Relaxed structures: Mn2ZnS3

The Mn and Zn atoms of Mn2ZnS3 were arranged in different patterns on the sites that they share. All patterns used one cell of 12 atoms with 6 of these sites, and the atoms and the lattice relaxed.

Mn2ZnS3 (C2/m), Immm order, spin-polarized, not the ground state, relaxed in PBEsol:
{"group": "C2/m", "cell": {"a": 6.089, "b": 10.674, "c": 3.502, "beta": 125.1}, "sites": [["Mn", "4g", 0, 0.3348, 0], ["S", "2d", 0, 0.5, 0.5], ["S", "4h", 0, 0.1671, 0.5], ["Zn", "2a", 0, 0, 0]]}
